SrHfPb2O6 (F-43m)

This crystal was derived from CaZrPb2O6 (F-43m; itself made from SrCaZrSnO6 by substitution) by replacing Zr by Hf, then replacing Ca by Sr.

We optimised the atoms and lattice with plane-wave HSE06 in VASP, keeping the symmetry. For comparison we relaxed it with r2SCAN (VASP) and the machine-learned potential MACE-MPA-0.

Computing times, on virtual CPUs of a shared AMD EPYC server
Method | k-points | One run
HSE06 (VASP) | 2×2×2 | not given
r2SCAN (VASP) | 5×5×5 | not given
r2SCAN+rVV10 (our DFT code) | 5×5×5 | 13 s on 1 CPU
DD-RSH-CAM (our DFT code) | 3×3×3 | 60 s on 1 CPU
HSE06+BSE (VASP) | 5×5×5 | not given
MACE-MPA-0 | n/a | under 1 s on 1 CPU
One run is the wall time to compute the 10-atom cell from scratch, at fixed geometry with those k-points, plus any analysis of its bands, orbitals and charges, which differs between methods. One run of DD-RSH-CAM (our DFT code) leaves out the run for its permittivity. Semilocal runs correct the energies, forces and stresses of HSE06 (VASP) for a coarse k-mesh, and a single run's time leaves them out. The time of a method with +BSE in its name includes its semilocal bands and screening, but not the run whose gap it borrows.

A machine-learned potential finds that this structure, once disturbed, distorts and gains at least 69 meV per atom. Spin-orbit coupling is left out of the properties listed below, though the crystal holds Pb. Optical values are for the mean permittivity over polarisations, from direct transitions, broadened by 0.1 eV or more, and lack excitons, local fields and phonons. They have a k-mesh of their own (10×10×10), which can leave them a few per cent off. For HSE06 they come from its own bands, often on a coarser mesh. The onset of absorption is not the band gap. In tests on known crystals, it was typically 23% too low in PBEsol and 8% too low in r2SCAN, but 9% too high with the hybrid HSE06. The HSE06 k-mesh is coarse, which can put its gap about 0.1 eV off.

Property | Method and value
Band gap (eV) | HSE06 gives 4.18, r2SCAN gives 3.05
Formation energy (eV/atom) | HSE06 gives −2.152, r2SCAN gives −2.347, MACE-MPA-0 gives −2.247
Volume per atom (Å³) | HSE06 gives 14.37, r2SCAN gives 14.50, MACE-MPA-0 gives 14.89
Onset of strong absorption (10 per μm), in eV | HSE06 gives 4.96, r2SCAN gives 3.94

In HSE06 the gap is nearly direct; the valence edge is mainly O p. Excitons were added by the Bethe-Salpeter equation (HSE06+BSE, in VASP), on r2SCAN bands moved rigidly to the gap of HSE06. The equation's k-mesh and limited bands can put its refractive index 5% off, or 10% near the absorption edge. HSE06's gap is often 1 to 3 eV too narrow in a wide-gap crystal, and about 1 eV in a thin film, which puts the excitons too low by as much, and an index up to 15% too high. In HSE06+BSE, the mean refractive index at 589 nm is 2.39.

At 0 K, MACE-MPA-0 finds it unstable, with imaginary vibration at the zone centre (down to 187i cm⁻¹).

The crystal is cubic (F-43m). Its primitive cell in extended XYZ format, in Å:
10
Lattice="0 4.1577 4.1577 4.1577 0 4.1577 4.1577 4.1577 0" pbc="T T T"
O 2.116 4.158 4.158
O 6.2 4.158 4.158
O 4.158 4.158 2.116
O 4.158 4.158 6.2
O 4.158 6.2 4.158
O 4.158 2.116 4.158
Sr 6.237 6.237 6.237
Hf 4.158 4.158 4.158
Pb 2.079 2.079 2.079
Pb 0 0 0